Relaxed structures: GaSe

In GaSe, one Ga atom in 14 (site 1 of 2) was replaced by Be, Rh or Re. All runs used one cell of 28 atoms, in which the atoms and the lattice relaxed.

Be substituting for Ga (site 1 of 2) in GaSe (R3m), 1 in 14, relaxed in r2SCAN+D3(BJ):
{"group": "R3", "cell": {"a": 9.927, "c": 23.459}, "sites": [["Be", "3a", 0, 0, 0.0135], ["Ga", "3a", 0, 0, 0.9134], ["Ga", "9b", 0.0478, 0.8101, 0.5677], ["Ga", "9b", 0.049, 0.8096, 0.6713], ["Ga", "9b", 0.1431, 0.4289, 0.9009], ["Ga", "9b", 0.1437, 0.4262, 0.0045], ["Se", "3a", 0, 0, 0.5186], ["Se", "3a", 0, 0, 0.7199], ["Se", "9b", 0.0479, 0.8096, 0.1853], ["Se", "9b", 0.0505, 0.8111, 0.3864], ["Se", "9b", 0.147, 0.434, 0.5223], ["Se", "9b", 0.1511, 0.4391, 0.7156]]}

Be substituting for Ga (site 1 of 2) in GaSe (R3m), 1 in 14, relaxed in rVV10:
{"group": "R3", "cell": {"a": 10.153, "c": 23.493}, "sites": [["Be", "3a", 0, 0, 0.0155], ["Ga", "3a", 0, 0, 0.9147], ["Ga", "9b", 0.049, 0.8105, 0.5665], ["Ga", "9b", 0.0496, 0.8095, 0.6721], ["Ga", "9b", 0.1424, 0.428, 0.8997], ["Ga", "9b", 0.1439, 0.4255, 0.0053], ["Se", "3a", 0, 0, 0.5167], ["Se", "3a", 0, 0, 0.7217], ["Se", "9b", 0.0479, 0.8095, 0.1834], ["Se", "9b", 0.0513, 0.8116, 0.3882], ["Se", "9b", 0.1477, 0.435, 0.5201], ["Se", "9b", 0.1527, 0.4412, 0.7176]]}

Rh substituting for Ga (site 1 of 2) in GaSe (R3m), 1 in 14, spin-polarized, relaxed in r2SCAN+D3(BJ):
{"group": "R3", "cell": {"a": 9.984, "c": 23.743}, "sites": [["Ga", "3a", 0, 0, 0.9081], ["Ga", "9b", 0.0432, 0.8094, 0.6706], ["Ga", "9b", 0.0433, 0.8091, 0.5685], ["Ga", "9b", 0.1441, 0.4324, 0.0038], ["Ga", "9b", 0.1455, 0.4323, 0.9017], ["Rh", "3a", 0, 0, 0.0106], ["Se", "3a", 0, 0, 0.5186], ["Se", "3a", 0, 0, 0.7204], ["Se", "9b", 0.0453, 0.8081, 0.386], ["Se", "9b", 0.0476, 0.8096, 0.1856], ["Se", "9b", 0.138, 0.4216, 0.716], ["Se", "9b", 0.1455, 0.4313, 0.5244]]}

Rh substituting for Ga (site 1 of 2) in GaSe (R3m), 1 in 14, spin-polarized, relaxed in rVV10:
{"group": "R3", "cell": {"a": 10.221, "c": 23.656}, "sites": [["Ga", "3a", 0, 0, 0.9087], ["Ga", "9b", 0.0444, 0.8096, 0.6717], ["Ga", "9b", 0.045, 0.8095, 0.5671], ["Ga", "9b", 0.1438, 0.4313, 0.0049], ["Ga", "9b", 0.1446, 0.4311, 0.9003], ["Rh", "3a", 0, 0, 0.013], ["Se", "3a", 0, 0, 0.5164], ["Se", "3a", 0, 0, 0.7224], ["Se", "9b", 0.0459, 0.8083, 0.3881], ["Se", "9b", 0.0478, 0.8096, 0.1834], ["Se", "9b", 0.1392, 0.4233, 0.7188], ["Se", "9b", 0.1462, 0.4325, 0.5214]]}

Re substituting for Ga (site 1 of 2) in GaSe (R3m), 1 in 14, relaxed in r2SCAN+D3(BJ):
{"group": "R3", "cell": {"a": 9.947, "c": 23.953}, "sites": [["Ga", "3a", 0, 0, 0.0878], ["Ga", "9b", 0.0462, 0.2346, 0.6643], ["Ga", "9b", 0.0472, 0.2383, 0.7656], ["Ga", "9b", 0.1434, 0.7107, 0.9976], ["Ga", "9b", 0.1442, 0.7147, 0.099], ["Re", "3a", 0, 0, 0.9842], ["Se", "3a", 0, 0, 0.2806], ["Se", "3a", 0, 0, 0.481], ["Se", "9b", 0.0468, 0.2331, 0.1438], ["Se", "9b", 0.0489, 0.2419, 0.9474], ["Se", "9b", 0.1425, 0.714, 0.2819], ["Se", "9b", 0.1425, 0.7142, 0.48]]}

Re substituting for Ga (site 1 of 2) in GaSe (R3m), 1 in 14, relaxed in rVV10:
{"group": "R3", "cell": {"a": 10.194, "c": 23.9}, "sites": [["Ga", "3a", 0, 0, 0.087], ["Ga", "9b", 0.0473, 0.2348, 0.6635], ["Ga", "9b", 0.0476, 0.2387, 0.7671], ["Ga", "9b", 0.1434, 0.7103, 0.9966], ["Ga", "9b", 0.1446, 0.7151, 0.1004], ["Re", "3a", 0, 0, 0.9817], ["Se", "3a", 0, 0, 0.2781], ["Se", "3a", 0, 0, 0.4837], ["Se", "9b", 0.0465, 0.2319, 0.1459], ["Se", "9b", 0.0485, 0.2391, 0.945], ["Se", "9b", 0.1425, 0.7146, 0.4825], ["Se", "9b", 0.1434, 0.7151, 0.2797]]}
